Crystal record: Cd4Zn3HgSe6Te2 (Cm)

This crystal was built from Cd2Zn2Se3Te (R3m; itself made from ZnSe by substitution) by replacing 25% of the Zn by Hg in an ordered pattern.

Structure relaxed by PBEsol in the program VASP. Relaxed separately: the machine-learned potential PET-MAD-S 1.6+D3(BJ).

Computing times, on virtual CPUs of a shared AMD EPYC server
Method | k-points | One run
PBEsol (VASP) | 6×3×6 | 3.9 min on 8 CPUs
HSE06 (VASP) | 3×2×3 | 10 min on 16 CPUs
PET-MAD-S 1.6+D3(BJ) | n/a | under 1 s on 1 CPU
One run is the wall time to compute the 16-atom cell from scratch, at fixed geometry with those k-points, plus any analysis of its bands, orbitals and charges, which differs between methods.

The crystal is monoclinic (Cm). Its primitive cell in fractional coordinates:
a, b, c = 4.259, 7.393, 14.18 Å; α, β, γ = 95.05°, 98.64°, 90°
Hg 0.7521 0.2464 0.5041
Zn 0.2519 0.7516 0.5038
Zn 0.6218 0.872 0.2437
Zn 0.12 0.3768 0.24
Se 0.4707 0.1542 0.9415
Se 0.9683 0.6598 0.9365
Se 0.8463 0.2815 0.6927
Se 0.339 0.7804 0.6781
Se 0.0989 0.0333 0.1979
Se 0.5953 0.5331 0.1907
Cd 0.0044 0.0006 0.0088
Cd 0.5006 0.5014 0.0012
Cd 0.3765 0.12 0.7531
Cd 0.8739 0.6295 0.7478
Te 0.7162 0.889 0.4325
Te 0.2138 0.4203 0.4277

Cd has 4 Se at 2.62 to 2.65 Å; Hg has 1 Se at 2.63 and 3 Te at 2.74 to 2.75 Å.

At 0 K, PET-MAD-S 1.6+D3(BJ) finds no imaginary vibration in a supercell of 32 atoms. Its PBEsol energy of mixing from Cd2Zn2Se3Te and Cd2Hg2Se3Te in the R3m structure is +8 meV/atom.

Formation energy (eV/atom): PBEsol gives −0.474, PET-MAD-S 1.6+D3(BJ) gives −0.640
Volume per atom (Å³): PBEsol gives 27.48, PET-MAD-S 1.6+D3(BJ) gives 27.52
Bulk modulus (GPa): PET-MAD-S 1.6+D3(BJ) gives 51

It has no band gap in PBEsol.